Relaxed structures: InAlSb2

A uniaxial stress strained InAlSb2 along [100]. Positive strain is tensile. Indices refer to the conventional cell of the ordered crystal (P-4m2). On the cubic axes of the simpler crystal in which Al and In aren't told apart, [100] is of the type <110>. The atoms and the rest of the lattice relaxed, so that the only stress is the imposed one.

InAlSb2 (P-4m2), -1% uniaxial strain along [100], relaxed in PBEsol (VASP):
{"group": "Pmm2", "cell": {"a": 4.439, "b": 4.486, "c": 6.365}, "sites": [["Al", "1a", 0, 0, 0.0008], ["In", "1d", 0.5, 0.5, 0.5009], ["Sb", "1b", 0, 0.5, 0.2331], ["Sb", "1c", 0.5, 0, 0.7652]]}

InAlSb2 (P-4m2), -0.5% uniaxial strain along [100], relaxed in PBEsol (VASP):
{"group": "Pmm2", "cell": {"a": 4.462, "b": 4.485, "c": 6.349}, "sites": [["Al", "1a", 0, 0, 0.0004], ["In", "1d", 0.5, 0.5, 0.5005], ["Sb", "1b", 0, 0.5, 0.2335], ["Sb", "1c", 0.5, 0, 0.7656]]}

InAlSb2 (P-4m2), +0.5% uniaxial strain along [100], relaxed in PBEsol (VASP):
{"group": "Pmm2", "cell": {"a": 4.483, "b": 4.507, "c": 6.316}, "sites": [["Al", "1a", 0, 0, 0.0004], ["In", "1d", 0.5, 0.5, 0.5005], ["Sb", "1b", 0, 0.5, 0.2334], ["Sb", "1c", 0.5, 0, 0.7657]]}

InAlSb2 (P-4m2), +1% uniaxial strain along [100], relaxed in PBEsol (VASP):
{"group": "Pmm2", "cell": {"a": 4.482, "b": 4.529, "c": 6.3}, "sites": [["Al", "1a", 0, 0, 0.0008], ["In", "1d", 0.5, 0.5, 0.5009], ["Sb", "1b", 0, 0.5, 0.2329], ["Sb", "1c", 0.5, 0, 0.7654]]}

InAlSb2 (P-4m2), +1% uniaxial strain along [100], other dimensions held, relaxed in PBEsol (VASP):
{"group": "Pmm2", "cell": {"a": 4.484, "b": 4.529, "c": 6.333}, "sites": [["Al", "1a", 0, 0, 0.0007], ["In", "1d", 0.5, 0.5, 0.5008], ["Sb", "1b", 0, 0.5, 0.2331], ["Sb", "1c", 0.5, 0, 0.7653]]}
